Relaxed structures: K2GeF6

Films of K2GeF6 with (10-10) faces were cut to different thicknesses. Each has the bulk's composition, and bare surfaces. The in-plane lattice was held at the bulk's, and all atoms relaxed.

K2GeF6 (P-3m1), relaxed in PBEsol (Quantum ESPRESSO):
{"group": "P-3m1", "cell": {"a": 5.624, "c": 4.645}, "sites": [["F", "6i", 0.1546, 0.3092, 0.2192], ["Ge", "1a", 0, 0, 0], ["K", "2d", "1/3", "2/3", 0.7018]]}

The (10-10) surface of K2GeF6 (P-3m1), 4.9 Å film, relaxed in PBEsol (Quantum ESPRESSO):
9
Lattice="5.6238 0 0 0 4.6452 0 0 0 16.2497" pbc="T T F"
F 2.812 1.058 6.665
K 0 1.408 6.692
F 1.474 3.657 7.352
F 4.15 3.657 7.352
Ge 2.812 0 8.125
F 1.474 0.988 8.898
F 4.15 0.988 8.898
K 0 3.237 9.557
F 2.812 3.587 9.585

The (10-10) surface of K2GeF6 (P-3m1), 9.7 Å film, relaxed in PBEsol (Quantum ESPRESSO):
18
Lattice="5.6238 0 0 0 4.6452 0 0 0 21.1243" pbc="T T F"
F 2.812 0.928 6.611
K 0 1.385 6.74
F 1.466 3.538 7.347
F 4.158 3.538 7.347
Ge 2.812 4.516 8.067
F 1.518 0.891 8.879
F 4.106 0.891 8.879
F 2.812 3.487 9.574
K 0 3.316 9.833
K 2.812 1.329 11.292
F 0 1.159 11.55
F 1.294 3.754 12.245
F 4.33 3.754 12.245
Ge 0 0.129 13.057
F 1.346 1.107 13.777
F 4.278 1.107 13.777
K 2.812 3.26 14.384
F 0 3.718 14.513

The (10-10) surface of K2GeF6 (P-3m1), 14.6 Å film, relaxed in PBEsol (Quantum ESPRESSO):
27
Lattice="5.6238 0 0 0 4.6452 0 0 0 25.9989" pbc="T T F"
F 2.812 1.026 6.603
K 0 1.469 6.723
F 1.466 3.637 7.338
F 4.158 3.637 7.338
Ge 2.812 4.617 8.061
F 1.517 0.991 8.87
F 4.107 0.991 8.87
F 2.812 3.585 9.565
K 0 3.331 9.777
K 2.812 1.369 11.345
F 0 1.025 11.497
F 1.305 3.631 12.241
F 4.319 3.631 12.241
Ge 0 0 12.999
F 1.305 1.014 13.758
F 4.319 1.014 13.758
F 0 3.62 14.502
K 2.812 3.276 14.654
K 0 1.314 16.222
F 2.812 1.06 16.434
F 1.517 3.654 17.129
F 4.107 3.654 17.129
Ge 2.812 0.029 17.938
F 1.466 1.008 18.661
F 4.158 1.008 18.661
K 0 3.176 19.276
F 2.812 3.619 19.396

The (10-10) surface of K2GeF6 (P-3m1), 19.5 Å film, relaxed in PBEsol (Quantum ESPRESSO):
36
Lattice="5.6238 0 0 0 4.6452 0 0 0 30.8735" pbc="T T F"
F 2.812 1.024 6.601
K 0 1.469 6.727
F 1.466 3.636 7.336
F 4.158 3.636 7.336
Ge 2.812 4.615 8.059
F 1.517 0.99 8.869
F 4.107 0.99 8.869
F 2.812 3.583 9.562
K 0 3.345 9.778
K 2.812 1.393 11.331
F 0 1.073 11.487
F 1.304 3.681 12.235
F 4.32 3.681 12.235
Ge 0 0.053 12.993
F 1.305 1.069 13.746
F 4.319 1.069 13.746
F 0 3.676 14.496
K 2.812 3.284 14.612
K 0 1.362 16.261
F 2.812 0.969 16.377
F 1.507 3.576 17.127
F 4.117 3.576 17.127
Ge 2.812 4.592 17.88
F 1.508 0.964 18.639
F 4.116 0.964 18.639
F 2.812 3.572 19.387
K 0 3.252 19.542
K 2.812 1.3 21.096
F 0 1.063 21.311
F 1.295 3.655 22.005
F 4.329 3.655 22.005
Ge 0 0.03 22.814
F 1.346 1.009 23.537
F 4.278 1.009 23.537
K 2.812 3.176 24.147
F 0 3.621 24.272
